Ti4Mn4Co4SnGe3 (P-43m)

Ti4Mn4Co4SnGe3 was derived from TiMnCoGe (F-43m) by replacing 25% of the Ge by Sn in an ordered pattern.

How was it computed?
We optimised the atoms and lattice with plane-wave HSE06 in our DFT code, keeping the symmetry. For comparison we relaxed it with r2SCAN (our DFT code).

Computing times, on virtual CPUs of a shared AMD EPYC server
Method | k-points | One run
HSE06 (our DFT code) | 4×4×4 | 2.2 min on 4 CPUs
r2SCAN (our DFT code) | 4×4×4 | 49 s on 1 CPU
r2SCAN+rVV10 (our DFT code) | 4×4×4 | 33 s on 1 CPU
HSEsol (our DFT code) | 3×3×3 | 80 s on 2 CPUs
One run is the wall time to compute the 16-atom cell from scratch, at fixed geometry with those k-points, plus any analysis of its bands, orbitals and charges, which differs between methods.

The properties listed below are for a state with no moment on Co or Mn. The formation energy's elemental references include antiferromagnetic fcc Mn.

Where are the atoms?
The crystal is cubic (P-43m). Its primitive cell in fractional coordinates:
a, b, c = 5.814, 5.814, 5.814 Å; α, β, γ = 90°, 90°, 90°
Ti 0 0 0
Ti 0 0.5 0.5
Ti 0.5 0 0.5
Ti 0.5 0.5 0
Mn 0.2453 0.2453 0.2453
Mn 0.2453 0.7547 0.7547
Mn 0.7547 0.2453 0.7547
Mn 0.7547 0.7547 0.2453
Co 0.7544 0.7544 0.7544
Co 0.7544 0.2456 0.2456
Co 0.2456 0.7544 0.2456
Co 0.2456 0.2456 0.7544
Sn 0.5 0.5 0.5
Ge 0.5 0 0
Ge 0 0.5 0
Ge 0 0 0.5

What is known of its stability?
At 0 K, PBEsol in our DFT code finds no imaginary vibration at the zone centre. Its HSE06 energy of mixing from TiMnCoGe and TiMnCoSn in the F-43m structure is +17 meV/atom.

What does the calculation predict?
Band gap (eV): HSE06 gives 1.14, r2SCAN gives 0.29
Formation energy (eV/atom): HSE06 gives −0.019, r2SCAN gives −0.283
Volume per atom (Å³): HSE06 gives 12.29, r2SCAN gives 12.42

In HSE06 the gap is direct in this ordered cell. SOGGA in the program VASP disagrees on the formation energy, giving −0.481 eV/atom. PBEsol in our DFT code disagrees on the formation energy, giving −0.442 eV/atom.